Relaxed structures: MgSiAs2

In MgSiAs2, one Si atom in 16 was replaced by Cr or Pd. All runs used one cell of 64 atoms, in which the atoms and the lattice relaxed.

MgSiAs2 (I-42d), relaxed in ωB97X (VASP):
{"group": "I-42d", "cell": {"a": 5.871, "c": 10.786}, "sites": [["As", "8d", 0.2132, 0.25, 0.625], ["Mg", "4a", 0, 0, 0], ["Si", "4b", 0, 0, 0.5]]}

Cr substituting for Si in MgSiAs2 (I-42d), 1 in 16, spin-polarized, relaxed in r2SCAN (our DFT code):
{"group": "I-4", "cell": {"a": 11.821, "c": 21.473}, "sites": [["As", "8g", 0.1038, 0.3715, 0.3132], ["As", "8g", 0.1061, 0.3745, 0.8125], ["As", "8g", 0.1068, 0.8752, 0.3129], ["As", "8g", 0.1074, 0.8754, 0.812], ["As", "8g", 0.1247, 0.644, 0.9376], ["As", "8g", 0.1249, 0.6434, 0.4375], ["As", "8g", 0.1254, 0.1423, 0.937], ["As", "8g", 0.1263, 0.1415, 0.4385], ["Cr", "2c", 0, 0.5, 0.25], ["Mg", "2a", 0, 0, 0], ["Mg", "2b", 0, 0, 0.5], ["Mg", "4f", 0, 0.5, 0], ["Mg", "8g", 0.0002, 0.2511, 0.6251], ["Mg", "8g", 0.0004, 0.7482, 0.1262], ["Mg", "8g", 0.2493, 0.7505, 0.2496], ["Si", "2d", 0, 0.5, 0.75], ["Si", "4e", 0, 0, 0.2505], ["Si", "8g", 0.0005, 0.7509, 0.8749], ["Si", "8g", 0.0005, 0.2474, 0.3766], ["Si", "8g", 0.2492, 0.2498, 0.9999]]}

Cr substituting for Si in MgSiAs2 (I-42d), 1 in 16, spin-polarized, relaxed in PBEsol (our DFT code):
{"group": "I-4", "cell": {"a": 11.845, "c": 21.262}, "sites": [["As", "8g", 0.1005, 0.3713, 0.3116], ["As", "8g", 0.1056, 0.3743, 0.8127], ["As", "8g", 0.1071, 0.8753, 0.3132], ["As", "8g", 0.1076, 0.8754, 0.8115], ["As", "8g", 0.1245, 0.6446, 0.9377], ["As", "8g", 0.1254, 0.6428, 0.4375], ["As", "8g", 0.1262, 0.1411, 0.9362], ["As", "8g", 0.1267, 0.1416, 0.4386], ["Cr", "2c", 0, 0.5, 0.25], ["Mg", "2a", 0, 0, 0], ["Mg", "2b", 0, 0, 0.5], ["Mg", "4f", 0, 0.5, 0.5002], ["Mg", "8g", 0.0002, 0.2517, 0.625], ["Mg", "8g", 0.0009, 0.7463, 0.1281], ["Mg", "8g", 0.249, 0.7509, 0.2492], ["Si", "2d", 0, 0.5, 0.75], ["Si", "4e", 0, 0, 0.2508], ["Si", "8g", 0, 0.2473, 0.377], ["Si", "8g", 0.0007, 0.7517, 0.8748], ["Si", "8g", 0.2486, 0.2493, 0.9997]]}

Cr substituting for Si in MgSiAs2 (I-42d), 1 in 16, spin-polarized, relaxed in HSE06 (our DFT code):
{"group": "I-4", "cell": {"a": 11.829, "c": 21.493}, "sites": [["As", "8g", 0.1047, 0.3706, 0.314], ["As", "8g", 0.1056, 0.3745, 0.8125], ["As", "8g", 0.1065, 0.8753, 0.3129], ["As", "8g", 0.107, 0.8754, 0.8121], ["As", "8g", 0.1247, 0.6442, 0.9377], ["As", "8g", 0.1248, 0.644, 0.4375], ["As", "8g", 0.1253, 0.1427, 0.9371], ["As", "8g", 0.1265, 0.1415, 0.4385], ["Cr", "2c", 0, 0.5, 0.25], ["Mg", "2a", 0, 0, 0], ["Mg", "2b", 0, 0, 0.5], ["Mg", "4f", 0, 0.5, 0.0001], ["Mg", "8g", 0, 0.7485, 0.1259], ["Mg", "8g", 0.0003, 0.2512, 0.6252], ["Mg", "8g", 0.2493, 0.2496, 0.7503], ["Si", "2d", 0, 0.5, 0.75], ["Si", "4e", 0, 0, 0.2504], ["Si", "8g", 0.0005, 0.7509, 0.8749], ["Si", "8g", 0.0005, 0.2469, 0.3767], ["Si", "8g", 0.2493, 0.2498, 0.9999]]}

Cr substituting for Si in MgSiAs2 (I-42d), 1 in 16, spin-polarized, relaxed in ωB97X (VASP):
{"group": "I-4", "cell": {"a": 11.742, "c": 21.642}, "sites": [["As", "8g", 0.1059, 0.8712, 0.0642], ["As", "8g", 0.106, 0.8747, 0.5624], ["As", "8g", 0.1066, 0.3754, 0.0628], ["As", "8g", 0.107, 0.3752, 0.5623], ["As", "8g", 0.1248, 0.1441, 0.1876], ["As", "8g", 0.1248, 0.1439, 0.6876], ["As", "8g", 0.1251, 0.643, 0.6873], ["As", "8g", 0.1261, 0.6414, 0.1883], ["Cr", "2a", 0, 0, 0], ["Mg", "2c", 0, 0.5, 0.25], ["Mg", "2d", 0, 0.5, 0.75], ["Mg", "4e", 0, 0, 0.2499], ["Mg", "8g", 0.0001, 0.751, 0.3751], ["Mg", "8g", 0.0005, 0.7506, 0.8752], ["Mg", "8g", 0.2492, 0.7498, 0.5], ["Si", "2b", 0, 0, 0.5], ["Si", "4f", 0, 0.5, 0.0002], ["Si", "8g", 0.0003, 0.2505, 0.6249], ["Si", "8g", 0.0004, 0.7471, 0.1264], ["Si", "8g", 0.2496, 0.7499, 0.7499]]}

Pd substituting for Si in MgSiAs2 (I-42d), 1 in 16, spin-polarized, relaxed in r2SCAN (our DFT code):
{"group": "I-4", "cell": {"a": 11.871, "c": 21.298}, "sites": [["As", "8g", 0.1055, 0.8751, 0.5627], ["As", "8g", 0.1067, 0.376, 0.563], ["As", "8g", 0.107, 0.3764, 0.0627], ["As", "8g", 0.1094, 0.8673, 0.0621], ["As", "8g", 0.1238, 0.1443, 0.1867], ["As", "8g", 0.1243, 0.1439, 0.6877], ["As", "8g", 0.1262, 0.6428, 0.6873], ["As", "8g", 0.1264, 0.6419, 0.1885], ["Mg", "2c", 0, 0.5, 0.25], ["Mg", "2d", 0, 0.5, 0.75], ["Mg", "4e", 0, 0, 0.2493], ["Mg", "8g", 0.0001, 0.2468, 0.8763], ["Mg", "8g", 0.0001, 0.2488, 0.3748], ["Mg", "8g", 0.2472, 0.7528, 0.4988], ["Pd", "2a", 0, 0, 0], ["Si", "2b", 0, 0, 0.5], ["Si", "4f", 0, 0.5, 0.5], ["Si", "8g", 0.0001, 0.749, 0.6252], ["Si", "8g", 0.0014, 0.747, 0.125], ["Si", "8g", 0.2495, 0.7502, 0.7505]]}

Pd substituting for Si in MgSiAs2 (I-42d), 1 in 16, spin-polarized, relaxed in PBEsol (our DFT code):
{"group": "I-4", "cell": {"a": 11.91, "c": 21.043}, "sites": [["As", "8g", 0.105, 0.375, 0.8129], ["As", "8g", 0.1069, 0.8765, 0.813], ["As", "8g", 0.107, 0.8765, 0.3129], ["As", "8g", 0.1081, 0.3668, 0.3106], ["As", "8g", 0.1237, 0.644, 0.4366], ["As", "8g", 0.1242, 0.6444, 0.9376], ["As", "8g", 0.1265, 0.1423, 0.4386], ["As", "8g", 0.1268, 0.1421, 0.937], ["Mg", "2a", 0, 0, 0], ["Mg", "2b", 0, 0, 0.5], ["Mg", "4f", 0, 0.5, 0.0005], ["Mg", "8g", 0.0003, 0.7485, 0.6246], ["Mg", "8g", 0.0007, 0.7451, 0.1274], ["Mg", "8g", 0.2464, 0.2534, 0.7487], ["Pd", "2c", 0, 0.5, 0.25], ["Si", "2d", 0, 0.5, 0.75], ["Si", "4e", 0, 0, 0.2501], ["Si", "8g", 0, 0.2484, 0.8752], ["Si", "8g", 0.0014, 0.2473, 0.3749], ["Si", "8g", 0.249, 0.2501, 0.0005]]}

Pd substituting for Si in MgSiAs2 (I-42d), 1 in 16, spin-polarized, relaxed in HSE06 (our DFT code):
{"group": "I-4", "cell": {"a": 11.879, "c": 21.29}, "sites": [["As", "8g", 0.1051, 0.8751, 0.5627], ["As", "8g", 0.1063, 0.3761, 0.5632], ["As", "8g", 0.1067, 0.3766, 0.0627], ["As", "8g", 0.1093, 0.867, 0.0616], ["As", "8g", 0.1237, 0.1446, 0.1868], ["As", "8g", 0.1243, 0.1443, 0.6876], ["As", "8g", 0.1263, 0.6425, 0.1884], ["As", "8g", 0.1264, 0.643, 0.6873], ["Mg", "2c", 0, 0.5, 0.25], ["Mg", "2d", 0, 0.5, 0.75], ["Mg", "4e", 0, 0, 0.2495], ["Mg", "8g", 0, 0.7534, 0.8763], ["Mg", "8g", 0.0003, 0.2487, 0.3747], ["Mg", "8g", 0.2466, 0.2467, 0.5016], ["Pd", "2a", 0, 0, 0], ["Si", "2b", 0, 0, 0.5], ["Si", "4f", 0, 0.5, 0.5001], ["Si", "8g", 0.0003, 0.7489, 0.6253], ["Si", "8g", 0.0011, 0.7471, 0.1249], ["Si", "8g", 0.2495, 0.7502, 0.7505]]}

Pd substituting for Si in MgSiAs2 (I-42d), 1 in 16, spin-polarized, relaxed in ωB97X (VASP):
{"group": "I-4", "cell": {"a": 11.791, "c": 21.471}, "sites": [["As", "8g", 0.1054, 0.3752, 0.8126], ["As", "8g", 0.1061, 0.8757, 0.8132], ["As", "8g", 0.1068, 0.8765, 0.3125], ["As", "8g", 0.1114, 0.3668, 0.3124], ["As", "8g", 0.1235, 0.6446, 0.4368], ["As", "8g", 0.1245, 0.6438, 0.9375], ["As", "8g", 0.1259, 0.142, 0.4382], ["As", "8g", 0.1261, 0.1433, 0.9377], ["Mg", "2a", 0, 0, 0], ["Mg", "2b", 0, 0, 0.5], ["Mg", "4f", 0, 0.5, 0.0004], ["Mg", "8g", 0.0005, 0.7489, 0.6249], ["Mg", "8g", 0.0007, 0.252, 0.1254], ["Mg", "8g", 0.2462, 0.7464, 0.7518], ["Pd", "2c", 0, 0.5, 0.25], ["Si", "2d", 0, 0.5, 0.75], ["Si", "4e", 0, 0, 0.2497], ["Si", "8g", 0.0005, 0.2494, 0.8753], ["Si", "8g", 0.0011, 0.2467, 0.3749], ["Si", "8g", 0.2496, 0.7499, 0.4996]]}
